Relaxed structures: Hg3AsSe4I

Biaxial strain was applied to a sheet of Hg3AsSe4I in its plane. Positive strain is tensile. Only the atoms relaxed in the strained cells.

A sheet of Hg3AsSe4I, relaxed in PBEsol (VASP):
9
Lattice="7.6283 0 0 -3.8141 6.6063 0 0 0 16.4057" pbc="T T F"
I 3.814 2.202 6.45
Se 0 4.404 7.277
Hg 3.814 0.015 8.578
Hg 1.92 3.295 8.578
Hg 5.708 3.295 8.578
As 0 0 8.717
Se 1.776 1.025 9.982
Se 5.853 1.025 9.982
Se 3.814 4.556 9.982

A sheet of Hg3AsSe4I, +0.5% biaxial strain in its plane, relaxed in PBEsol (VASP):
9
Lattice="7.6666 0 0 -3.8333 6.6394 0 0 0 16.4057" pbc="T T F"
I 3.833 2.213 6.464
Se 0 4.426 7.299
Hg 3.833 0.017 8.583
Hg 1.931 3.311 8.583
Hg 5.735 3.311 8.583
As 0 0 8.704
Se 1.779 1.027 9.969
Se 5.888 1.027 9.969
Se 3.833 4.586 9.969

A sheet of Hg3AsSe4I, +1% biaxial strain in its plane, relaxed in PBEsol (VASP):
9
Lattice="7.7047 0 0 -3.8524 6.6725 0 0 0 16.4057" pbc="T T F"
I 3.852 2.224 6.477
Se 0 4.448 7.321
Hg 3.852 0.018 8.588
Hg 1.942 3.327 8.588
Hg 5.763 3.327 8.588
As 0 0 8.692
Se 1.782 1.029 9.956
Se 5.923 1.029 9.956
Se 3.852 4.615 9.956

A sheet of Hg3AsSe4I, +2% biaxial strain in its plane, relaxed in PBEsol (VASP):
9
Lattice="7.781 0 0 -3.8905 6.7385 0 0 0 16.4057" pbc="T T F"
I 3.891 2.246 6.504
Se 0 4.492 7.365
Hg 3.89 0.021 8.598
Hg 1.964 3.359 8.598
Hg 5.817 3.359 8.598
As 0 0 8.668
Se 1.788 1.033 9.93
Se 5.993 1.033 9.93
Se 3.89 4.673 9.93
